Relaxed structures: LaYbH2O4

Biaxial strain was applied to LaYbH2O4 in the (100) plane. Positive strain is tensile. Indices refer to the conventional cell of the ordered crystal (Pm). The atoms and the rest of the lattice relaxed, so that the only stress is the imposed one.

LaYbH2O4 (Pm), relaxed in HSE06 (VASP):
{"group": "Pm", "cell": {"a": 4.33, "b": 3.722, "c": 6.147, "beta": 108.47}, "sites": [["H", "1a", 0.4557, 0, 0.0341], ["H", "1b", 0.5062, 0.5, 0.887], ["La", "1b", 0.1751, 0.5, 0.3221], ["O", "1a", 0.2422, 0, 0.0509], ["O", "1a", 0.283, 0, 0.5789], ["O", "1b", 0.7403, 0.5, 0.9325], ["O", "1b", 0.7565, 0.5, 0.4895], ["Yb", "1a", 0.8411, 0, 0.705]]}

LaYbH2O4 (Pm), relaxed in r2SCAN+rVV10 (VASP):
{"group": "Pm", "cell": {"a": 4.314, "b": 3.696, "c": 6.135, "beta": 108.38}, "sites": [["H", "1a", 0.4622, 0, 0.0343], ["H", "1b", 0.4993, 0.5, 0.8821], ["La", "1b", 0.1747, 0.5, 0.3206], ["O", "1a", 0.2463, 0, 0.0505], ["O", "1a", 0.2841, 0, 0.5823], ["O", "1b", 0.7357, 0.5, 0.9333], ["O", "1b", 0.7559, 0.5, 0.4898], ["Yb", "1a", 0.8418, 0, 0.707]]}

LaYbH2O4 (Pm), -0.8% biaxial strain in the (100) plane, relaxed in HSE06 (VASP):
{"group": "Pm", "cell": {"a": 4.355, "b": 3.689, "c": 6.098, "beta": 108.18}, "sites": [["H", "1a", 0.4531, 0, 0.0309], ["H", "1b", 0.5076, 0.5, 0.8881], ["La", "1b", 0.1765, 0.5, 0.3223], ["O", "1a", 0.2419, 0, 0.0498], ["O", "1a", 0.2842, 0, 0.5816], ["O", "1b", 0.7401, 0.5, 0.9341], ["O", "1b", 0.756, 0.5, 0.4877], ["Yb", "1a", 0.8406, 0, 0.7054]]}

LaYbH2O4 (Pm), -0.8% biaxial strain in the (100) plane, relaxed in PBEsol (VASP):
{"group": "Pm", "cell": {"a": 4.327, "b": 3.656, "c": 6.059, "beta": 108.08}, "sites": [["H", "1a", 0.4612, 0, 0.0316], ["H", "1b", 0.4987, 0.5, 0.882], ["La", "1b", 0.1765, 0.5, 0.3211], ["O", "1a", 0.2447, 0, 0.0505], ["O", "1a", 0.2852, 0, 0.5845], ["O", "1b", 0.7367, 0.5, 0.9354], ["O", "1b", 0.7552, 0.5, 0.4873], ["Yb", "1a", 0.8419, 0, 0.7075]]}

LaYbH2O4 (Pm), -0.8% biaxial strain in the (100) plane, relaxed in r2SCAN (VASP):
{"group": "Pm", "cell": {"a": 4.352, "b": 3.684, "c": 6.104, "beta": 108.13}, "sites": [["H", "1a", 0.4565, 0, 0.0311], ["H", "1b", 0.5036, 0.5, 0.8847], ["La", "1b", 0.1764, 0.5, 0.3216], ["O", "1a", 0.2438, 0, 0.0492], ["O", "1a", 0.2852, 0, 0.5838], ["O", "1b", 0.7372, 0.5, 0.9345], ["O", "1b", 0.756, 0.5, 0.4883], ["Yb", "1a", 0.8414, 0, 0.7067]]}

LaYbH2O4 (Pm), -0.8% biaxial strain in the (100) plane, relaxed in r2SCAN+rVV10 (VASP):
{"group": "Pm", "cell": {"a": 4.337, "b": 3.668, "c": 6.086, "beta": 108.09}, "sites": [["H", "1a", 0.4598, 0, 0.0316], ["H", "1b", 0.5006, 0.5, 0.8829], ["La", "1b", 0.1762, 0.5, 0.3208], ["O", "1a", 0.2458, 0, 0.0494], ["O", "1a", 0.2854, 0, 0.5849], ["O", "1b", 0.7354, 0.5, 0.935], ["O", "1b", 0.7555, 0.5, 0.4881], ["Yb", "1a", 0.8413, 0, 0.7073]]}

LaYbH2O4 (Pm), -1.6% biaxial strain in the (100) plane, relaxed in HSE06 (VASP):
{"group": "Pm", "cell": {"a": 4.38, "b": 3.66, "c": 6.048, "beta": 107.92}, "sites": [["H", "1a", 0.4505, 0, 0.0276], ["H", "1b", 0.5091, 0.5, 0.8892], ["La", "1b", 0.1778, 0.5, 0.3225], ["O", "1a", 0.2416, 0, 0.0488], ["O", "1a", 0.2854, 0, 0.5844], ["O", "1b", 0.7399, 0.5, 0.9357], ["O", "1b", 0.7556, 0.5, 0.486], ["Yb", "1a", 0.8402, 0, 0.7058]]}

LaYbH2O4 (Pm), -1.6% biaxial strain in the (100) plane, relaxed in PBEsol (VASP):
{"group": "Pm", "cell": {"a": 4.351, "b": 3.626, "c": 6.01, "beta": 107.84}, "sites": [["H", "1a", 0.4589, 0, 0.0286], ["H", "1b", 0.4999, 0.5, 0.8826], ["La", "1b", 0.1777, 0.5, 0.3214], ["O", "1a", 0.2445, 0, 0.0495], ["O", "1a", 0.2865, 0, 0.5874], ["O", "1b", 0.7363, 0.5, 0.9371], ["O", "1b", 0.7547, 0.5, 0.4855], ["Yb", "1a", 0.8415, 0, 0.7079]]}

LaYbH2O4 (Pm), -1.6% biaxial strain in the (100) plane, relaxed in r2SCAN (VASP):
{"group": "Pm", "cell": {"a": 4.377, "b": 3.654, "c": 6.054, "beta": 107.87}, "sites": [["H", "1a", 0.4539, 0, 0.028], ["H", "1b", 0.505, 0.5, 0.8857], ["La", "1b", 0.1777, 0.5, 0.3218], ["O", "1a", 0.2435, 0, 0.0482], ["O", "1a", 0.2865, 0, 0.5865], ["O", "1b", 0.737, 0.5, 0.9362], ["O", "1b", 0.7556, 0.5, 0.4865], ["Yb", "1a", 0.8409, 0, 0.7071]]}

LaYbH2O4 (Pm), -1.6% biaxial strain in the (100) plane, relaxed in r2SCAN+rVV10 (VASP):
{"group": "Pm", "cell": {"a": 4.362, "b": 3.638, "c": 6.037, "beta": 107.85}, "sites": [["H", "1a", 0.4574, 0, 0.0287], ["H", "1b", 0.5021, 0.5, 0.8839], ["La", "1b", 0.1773, 0.5, 0.321], ["O", "1a", 0.2456, 0, 0.0484], ["O", "1a", 0.2867, 0, 0.5876], ["O", "1b", 0.7352, 0.5, 0.9366], ["O", "1b", 0.7549, 0.5, 0.4862], ["Yb", "1a", 0.8409, 0, 0.7076]]}

LaYbH2O4 (Pm), -2.4% biaxial strain in the (100) plane, relaxed in HSE06 (VASP):
{"group": "Pm", "cell": {"a": 4.404, "b": 3.63, "c": 5.999, "beta": 107.69}, "sites": [["H", "1a", 0.4478, 0, 0.0241], ["H", "1b", 0.5104, 0.5, 0.8903], ["La", "1b", 0.1789, 0.5, 0.3228], ["O", "1a", 0.2414, 0, 0.0478], ["O", "1a", 0.2867, 0, 0.5871], ["O", "1b", 0.7397, 0.5, 0.9374], ["O", "1b", 0.7553, 0.5, 0.4843], ["Yb", "1a", 0.8398, 0, 0.7062]]}

LaYbH2O4 (Pm), -2.4% biaxial strain in the (100) plane, relaxed in PBEsol (VASP):
{"group": "Pm", "cell": {"a": 4.377, "b": 3.597, "c": 5.961, "beta": 107.63}, "sites": [["H", "1a", 0.4565, 0, 0.0255], ["H", "1b", 0.5012, 0.5, 0.8831], ["La", "1b", 0.1787, 0.5, 0.3216], ["O", "1a", 0.2444, 0, 0.0486], ["O", "1a", 0.2879, 0, 0.5903], ["O", "1b", 0.736, 0.5, 0.9388], ["O", "1b", 0.7542, 0.5, 0.4836], ["Yb", "1a", 0.8412, 0, 0.7083]]}

LaYbH2O4 (Pm), -2.4% biaxial strain in the (100) plane, relaxed in r2SCAN (VASP):
{"group": "Pm", "cell": {"a": 4.402, "b": 3.624, "c": 6.005, "beta": 107.64}, "sites": [["H", "1a", 0.4514, 0, 0.0248], ["H", "1b", 0.5063, 0.5, 0.8868], ["La", "1b", 0.1789, 0.5, 0.3221], ["O", "1a", 0.2433, 0, 0.0472], ["O", "1a", 0.2878, 0, 0.5892], ["O", "1b", 0.7367, 0.5, 0.9379], ["O", "1b", 0.7552, 0.5, 0.4847], ["Yb", "1a", 0.8405, 0, 0.7074]]}

LaYbH2O4 (Pm), -2.4% biaxial strain in the (100) plane, relaxed in r2SCAN+rVV10 (VASP):
{"group": "Pm", "cell": {"a": 4.387, "b": 3.608, "c": 5.988, "beta": 107.63}, "sites": [["H", "1a", 0.4548, 0, 0.0256], ["H", "1b", 0.5036, 0.5, 0.8849], ["La", "1b", 0.1783, 0.5, 0.3213], ["O", "1a", 0.2453, 0, 0.0473], ["O", "1a", 0.288, 0, 0.5903], ["O", "1b", 0.735, 0.5, 0.9383], ["O", "1b", 0.7544, 0.5, 0.4843], ["Yb", "1a", 0.8405, 0, 0.708]]}

LaYbH2O4 (Pm), -2.4% biaxial strain in the (100) plane, other dimensions held, relaxed in HSE06 (VASP):
{"group": "Pm", "cell": {"a": 4.32, "b": 3.63, "c": 5.999, "beta": 108.05}, "sites": [["H", "1a", 0.459, 0, 0.0296], ["H", "1b", 0.5011, 0.5, 0.8838], ["La", "1b", 0.1762, 0.5, 0.3206], ["O", "1a", 0.247, 0, 0.0502], ["O", "1a", 0.2858, 0, 0.5863], ["O", "1b", 0.7354, 0.5, 0.9362], ["O", "1b", 0.7548, 0.5, 0.4861], ["Yb", "1a", 0.8407, 0, 0.7072]]}

LaYbH2O4 (Pm), -2.4% biaxial strain in the (100) plane, other dimensions held, relaxed in PBEsol (VASP):
{"group": "Pm", "cell": {"a": 4.293, "b": 3.597, "c": 5.961, "beta": 107.94}, "sites": [["H", "1a", 0.4673, 0, 0.0304], ["H", "1b", 0.4919, 0.5, 0.877], ["La", "1b", 0.1762, 0.5, 0.3195], ["O", "1a", 0.2498, 0, 0.0509], ["O", "1a", 0.287, 0, 0.5891], ["O", "1b", 0.7314, 0.5, 0.9379], ["O", "1b", 0.7541, 0.5, 0.4858], ["Yb", "1a", 0.8421, 0, 0.7094]]}

LaYbH2O4 (Pm), -2.4% biaxial strain in the (100) plane, other dimensions held, relaxed in r2SCAN (VASP):
{"group": "Pm", "cell": {"a": 4.318, "b": 3.624, "c": 6.005, "beta": 108.01}, "sites": [["H", "1a", 0.4624, 0, 0.03], ["H", "1b", 0.497, 0.5, 0.8805], ["La", "1b", 0.1762, 0.5, 0.3199], ["O", "1a", 0.2489, 0, 0.0496], ["O", "1a", 0.2869, 0, 0.5882], ["O", "1b", 0.7322, 0.5, 0.9367], ["O", "1b", 0.7549, 0.5, 0.4867], ["Yb", "1a", 0.8415, 0, 0.7085]]}

LaYbH2O4 (Pm), -2.4% biaxial strain in the (100) plane, other dimensions held, relaxed in r2SCAN+rVV10 (VASP):
{"group": "Pm", "cell": {"a": 4.303, "b": 3.608, "c": 5.988, "beta": 107.97}, "sites": [["H", "1a", 0.4658, 0, 0.0307], ["H", "1b", 0.4943, 0.5, 0.8784], ["La", "1b", 0.1757, 0.5, 0.3191], ["O", "1a", 0.2509, 0, 0.0498], ["O", "1a", 0.287, 0, 0.5893], ["O", "1b", 0.7305, 0.5, 0.9372], ["O", "1b", 0.7542, 0.5, 0.4864], ["Yb", "1a", 0.8415, 0, 0.7091]]}
